Relaxed structures: NbS2

Biaxial strain was applied to NbS2 in the (0001) plane. Positive strain is tensile. The atoms and the rest of the lattice relaxed, so that the only stress is the imposed one.

NbS2 (P63/mmc), -2.4% biaxial strain in the (0001) plane, relaxed in r2SCAN+D3(BJ) (our DFT code):
{"group": "P6_3/mmc", "cell": {"a": 3.253, "c": 12.04}, "sites": [["Nb", "2b", 0, 0, 0.25], ["S", "4f", "1/3", "2/3", 0.119]]}

NbS2 (P63/mmc), -2.4% biaxial strain in the (0001) plane, relaxed in rVV10 (our DFT code):
{"group": "P6_3/mmc", "cell": {"a": 3.295, "c": 12.149}, "sites": [["Nb", "2b", 0, 0, 0.25], ["S", "4f", "1/3", "2/3", 0.1183]]}

NbS2 (P63/mmc), -2.4% biaxial strain in the (0001) plane, relaxed in LDA (GPAW):
{"group": "P6_3/mmc", "cell": {"a": 3.194, "c": 11.433}, "sites": [["Nb", "2b", 0, 0, 0.25], ["S", "4f", "1/3", "2/3", 0.1121]]}

NbS2 (P63/mmc), -2.4% biaxial strain in the (0001) plane, relaxed in BEEF-vdW (VASP):
{"group": "P6_3/mmc", "cell": {"a": 3.271, "c": 12.91}, "sites": [["Nb", "2b", 0, 0, 0.25], ["S", "4f", "1/3", "2/3", 0.1269]]}

NbS2 (P63/mmc), -2.4% biaxial strain in the (0001) plane, relaxed in r2SCAN+rVV10 (VASP):
{"group": "P6_3/mmc", "cell": {"a": 3.271, "c": 12.145}, "sites": [["Nb", "2b", 0, 0, 0.25], ["S", "4f", "1/3", "2/3", 0.1193]]}

NbS2 (P63/mmc), -2.4% biaxial strain in the (0001) plane, relaxed in HSE06+D3(BJ) (our DFT code):
{"group": "P6_3/mmc", "cell": {"a": 3.194, "c": 11.506}, "sites": [["Nb", "2b", 0, 0, 0.25], ["S", "4f", "1/3", "2/3", 0.1128]]}

NbS2 (P63/mmc), -1.2% biaxial strain in the (0001) plane, relaxed in r2SCAN+D3(BJ) (our DFT code):
{"group": "P6_3/mmc", "cell": {"a": 3.293, "c": 12.0}, "sites": [["Nb", "2b", 0, 0, 0.25], ["S", "4f", "1/3", "2/3", 0.1197]]}

NbS2 (P63/mmc), -1.2% biaxial strain in the (0001) plane, relaxed in rVV10 (our DFT code):
{"group": "P6_3/mmc", "cell": {"a": 3.335, "c": 12.079}, "sites": [["Nb", "2b", 0, 0, 0.25], ["S", "4f", "1/3", "2/3", 0.1187]]}

NbS2 (P63/mmc), -1.2% biaxial strain in the (0001) plane, relaxed in LDA (GPAW):
{"group": "P6_3/mmc", "cell": {"a": 3.234, "c": 11.386}, "sites": [["Nb", "2b", 0, 0, 0.25], ["S", "4f", "1/3", "2/3", 0.1129]]}

NbS2 (P63/mmc), -1.2% biaxial strain in the (0001) plane, relaxed in BEEF-vdW (VASP):
{"group": "P6_3/mmc", "cell": {"a": 3.312, "c": 12.888}, "sites": [["Nb", "2b", 0, 0, 0.25], ["S", "4f", "1/3", "2/3", 0.1277]]}

NbS2 (P63/mmc), -1.2% biaxial strain in the (0001) plane, relaxed in r2SCAN+rVV10 (VASP):
{"group": "P6_3/mmc", "cell": {"a": 3.311, "c": 12.097}, "sites": [["Nb", "2b", 0, 0, 0.25], ["S", "4f", "1/3", "2/3", 0.1199]]}

NbS2 (P63/mmc), -1.2% biaxial strain in the (0001) plane, relaxed in HSE06+D3(BJ) (our DFT code):
{"group": "P6_3/mmc", "cell": {"a": 3.233, "c": 11.471}, "sites": [["Nb", "2b", 0, 0, 0.25], ["S", "4f", "1/3", "2/3", 0.1135]]}

NbS2 (P63/mmc), +1.2% biaxial strain in the (0001) plane, relaxed in r2SCAN+D3(BJ) (our DFT code):
{"group": "P6_3/mmc", "cell": {"a": 3.373, "c": 11.879}, "sites": [["Nb", "2b", 0, 0, 0.25], ["S", "4f", "1/3", "2/3", 0.1205]]}

NbS2 (P63/mmc), +1.2% biaxial strain in the (0001) plane, relaxed in rVV10 (our DFT code):
{"group": "P6_3/mmc", "cell": {"a": 3.416, "c": 11.913}, "sites": [["Nb", "2b", 0, 0, 0.25], ["S", "4f", "1/3", "2/3", 0.1191]]}

NbS2 (P63/mmc), +1.2% biaxial strain in the (0001) plane, relaxed in LDA (GPAW):
{"group": "P6_3/mmc", "cell": {"a": 3.312, "c": 11.287}, "sites": [["Nb", "2b", 0, 0, 0.25], ["S", "4f", "1/3", "2/3", 0.1142]]}

NbS2 (P63/mmc), +1.2% biaxial strain in the (0001) plane, relaxed in BEEF-vdW (VASP):
{"group": "P6_3/mmc", "cell": {"a": 3.392, "c": 12.822}, "sites": [["Nb", "2b", 0, 0, 0.25], ["S", "4f", "1/3", "2/3", 0.129]]}

NbS2 (P63/mmc), +1.2% biaxial strain in the (0001) plane, relaxed in r2SCAN+rVV10 (VASP):
{"group": "P6_3/mmc", "cell": {"a": 3.391, "c": 11.963}, "sites": [["Nb", "2b", 0, 0, 0.25], ["S", "4f", "1/3", "2/3", 0.1207]]}

NbS2 (P63/mmc), +1.2% biaxial strain in the (0001) plane, relaxed in HSE06+D3(BJ) (our DFT code):
{"group": "P6_3/mmc", "cell": {"a": 3.312, "c": 11.388}, "sites": [["Nb", "2b", 0, 0, 0.25], ["S", "4f", "1/3", "2/3", 0.1149]]}

NbS2 (P63/mmc), +2.4% biaxial strain in the (0001) plane, relaxed in r2SCAN+D3(BJ) (our DFT code):
{"group": "P6_3/mmc", "cell": {"a": 3.413, "c": 11.805}, "sites": [["Nb", "2b", 0, 0, 0.25], ["S", "4f", "1/3", "2/3", 0.1207]]}

NbS2 (P63/mmc), +2.4% biaxial strain in the (0001) plane, relaxed in rVV10 (our DFT code):
{"group": "P6_3/mmc", "cell": {"a": 3.457, "c": 11.839}, "sites": [["Nb", "2b", 0, 0, 0.25], ["S", "4f", "1/3", "2/3", 0.1194]]}

NbS2 (P63/mmc), +2.4% biaxial strain in the (0001) plane, relaxed in LDA (GPAW):
{"group": "P6_3/mmc", "cell": {"a": 3.352, "c": 11.233}, "sites": [["Nb", "2b", 0, 0, 0.25], ["S", "4f", "1/3", "2/3", 0.1148]]}

NbS2 (P63/mmc), +2.4% biaxial strain in the (0001) plane, relaxed in BEEF-vdW (VASP):
{"group": "P6_3/mmc", "cell": {"a": 3.432, "c": 12.781}, "sites": [["Nb", "2b", 0, 0, 0.25], ["S", "4f", "1/3", "2/3", 0.1296]]}

NbS2 (P63/mmc), +2.4% biaxial strain in the (0001) plane, relaxed in r2SCAN+rVV10 (VASP):
{"group": "P6_3/mmc", "cell": {"a": 3.432, "c": 11.878}, "sites": [["Nb", "2b", 0, 0, 0.25], ["S", "4f", "1/3", "2/3", 0.1208]]}

NbS2 (P63/mmc), +2.4% biaxial strain in the (0001) plane, relaxed in HSE06+D3(BJ) (our DFT code):
{"group": "P6_3/mmc", "cell": {"a": 3.351, "c": 11.344}, "sites": [["Nb", "2b", 0, 0, 0.25], ["S", "4f", "1/3", "2/3", 0.1156]]}

NbS2 (P63/mmc), +2.4% biaxial strain in the (0001) plane, relaxed in rev-vdW-DF2 (CP2K):
{"group": "P6_3/mmc", "cell": {"a": 3.42, "c": 11.714}, "sites": [["Nb", "2b", 0, 0, 0.25], ["S", "4f", "1/3", "2/3", 0.1179]]}

NbS2 (P63/mmc), +2.4% biaxial strain in the (0001) plane, other dimensions held, relaxed in r2SCAN+D3(BJ) (our DFT code):
{"group": "P6_3/mmc", "cell": {"a": 3.413, "c": 11.948}, "sites": [["Nb", "2b", 0, 0, 0.25], ["S", "4f", "1/3", "2/3", 0.1221]]}

NbS2 (P63/mmc), +2.4% biaxial strain in the (0001) plane, other dimensions held, relaxed in rVV10 (our DFT code):
{"group": "P6_3/mmc", "cell": {"a": 3.457, "c": 11.993}, "sites": [["Nb", "2b", 0, 0, 0.25], ["S", "4f", "1/3", "2/3", 0.1208]]}

NbS2 (P63/mmc), +2.4% biaxial strain in the (0001) plane, other dimensions held, relaxed in LDA (GPAW):
{"group": "P6_3/mmc", "cell": {"a": 3.352, "c": 11.335}, "sites": [["Nb", "2b", 0, 0, 0.25], ["S", "4f", "1/3", "2/3", 0.1159]]}

NbS2 (P63/mmc), +2.4% biaxial strain in the (0001) plane, other dimensions held, relaxed in BEEF-vdW (VASP):
{"group": "P6_3/mmc", "cell": {"a": 3.432, "c": 12.854}, "sites": [["Nb", "2b", 0, 0, 0.25], ["S", "4f", "1/3", "2/3", 0.1302]]}

NbS2 (P63/mmc), +2.4% biaxial strain in the (0001) plane, other dimensions held, relaxed in r2SCAN+rVV10 (VASP):
{"group": "P6_3/mmc", "cell": {"a": 3.432, "c": 12.04}, "sites": [["Nb", "2b", 0, 0, 0.25], ["S", "4f", "1/3", "2/3", 0.1224]]}

NbS2 (P63/mmc), +2.4% biaxial strain in the (0001) plane, other dimensions held, relaxed in HSE06+D3(BJ) (our DFT code):
{"group": "P6_3/mmc", "cell": {"a": 3.351, "c": 11.433}, "sites": [["Nb", "2b", 0, 0, 0.25], ["S", "4f", "1/3", "2/3", 0.1165]]}
